Relaxed structures: KNaSe

Films of KNaSe with (110) faces were cut to different thicknesses. Each has the bulk's composition, and bare surfaces. The in-plane lattice was held at the bulk's, and all atoms relaxed.

The (110) surface of KNaSe (F-43m), 5.2 Å film, relaxed in PBEsol:
6
Lattice="7.2424 0 0 0 5.1212 0 0 0 15.5791" pbc="T T F"
K 5.312 0 6.116
Se 3.48 2.561 6.808
Na 2.072 0 7.016
Na 5.693 2.561 8.563
Se 7.101 0 8.771
K 1.691 2.561 9.463

The (110) surface of KNaSe (F-43m), 7.7 Å film, relaxed in PBEsol:
9
Lattice="7.2424 0 0 0 5.1212 0 0 0 18.1581" pbc="T T F"
K 5.46 0 6.285
Se 3.55 2.561 6.645
Na 2.176 0 6.967
Se 7.091 0 9.079
K 1.558 2.561 9.079
Na 5.192 2.561 9.079
Na 2.176 0 11.191
Se 3.55 2.561 11.513
K 5.46 0 11.873

The (110) surface of KNaSe (F-43m), 10.3 Å film, relaxed in PBEsol:
12
Lattice="7.2424 0 0 0 5.1212 0 0 0 20.7372" pbc="T T F"
K 5.342 0 5.987
Se 3.496 2.561 6.611
Na 2.094 0 6.916
Na 5.569 2.561 8.547
Se 7.09 0 8.711
K 1.757 2.561 9.335
K 5.379 0 11.403
Se 3.468 2.561 12.026
Na 1.948 0 12.19
Na 5.716 2.561 13.822
Se 7.117 0 14.126
K 1.721 2.561 14.75

The (110) surface of KNaSe (F-43m), 12.9 Å film, relaxed in PBEsol:
15
Lattice="7.2424 0 0 0 5.1212 0 0 0 23.3163" pbc="T T F"
K 5.478 0 6.244
Se 3.588 2.561 6.69
Na 2.195 0 7.015
Se 7.145 0 8.998
Na 5.3 2.561 9.026
K 1.66 2.561 9.179
Na 1.842 0 11.658
K 5.423 0 11.658
Se 3.565 2.561 11.658
K 1.66 2.561 14.137
Se 7.145 0 14.318
Na 5.3 2.561 14.29
Na 2.195 0 16.301
Se 3.588 2.561 16.626
K 5.478 0 17.073
